Ti3WAl2C2 (P3m1)

The starting structure is that of Ti2AlC (P6_3/mmc), with 1/4 of the Ti replaced by W in one ordered arrangement.

The DFT code relaxed the cell in PBEsol, with the DFT code's soft PAW datasets, plane waves to 420 eV, Gaussian smearing of 0.1 eV. A copy was also relaxed with the machine-learned potential PET-MAD-S 1.6.

Computing times, on virtual CPUs of a shared Intel Xeon (Granite Rapids) server
Method | k-points | One run
PBEsol | 14×14×3 | 70 s on 1 CPU
r2SCAN | 14×14×3 | 40 s on 1 CPU
PET-MAD-S 1.6 | n/a | under 1 s on 1 CPU
One run is the wall time to compute the 8-atom cell from scratch, at fixed geometry with those k-points, plus any analysis of its bands, orbitals and charges, which differs between methods.

The formation energy's elemental references include diamond-cubic C. The resistivity is only the part that phonons cause in a perfect, ordered crystal, by the Boltzmann equation with harmonic phonons and no thermal expansion. In tests, half of 39 compounds measured 1.2 to 2 times PBEsol's, in part from their defects. A third measured more, carbides often several times as much, and a few somewhat less. Spin-orbit coupling is left out, and can matter with W: in tests with Ta, W, Re, Ir and Pt, leaving it out put the resistivity 4 to 36% low. The mean over directions is the inverse of the mean conductivity, and is near a polycrystal's value.

Formation energy (eV/atom): PBEsol gives −0.651, PET-MAD-S 1.6 gives −0.671
Volume per atom (Å³): PBEsol gives 13.36, PET-MAD-S 1.6 gives 13.61
Resistivity from phonons at 300 K (mean over directions), in μΩ cm: PBEsol gives 33.8
Bulk modulus (GPa): PET-MAD-S 1.6 gives 148

It has no band gap in PBEsol, and the states at the Fermi level are mainly Ti d and W d.

At 0 K, PBEsol finds no imaginary vibration in a supercell of 144 atoms.

The crystal is trigonal (P3m1). Its primitive cell in POSCAR format:
Ti3WAl2C2
1.0
3.0149 0 0
-1.5075 2.611 0
0 0 13.5728
C Al Ti W
2 2 3 1
Direct
0.3333 0.6667 0.9995
0.3333 0.6667 0.4993
0.6667 0.3333 0.7489
0 0 0.2505
0.6667 0.3333 0.0833
0 0 0.9144
0.6667 0.3333 0.4159
0 0 0.5881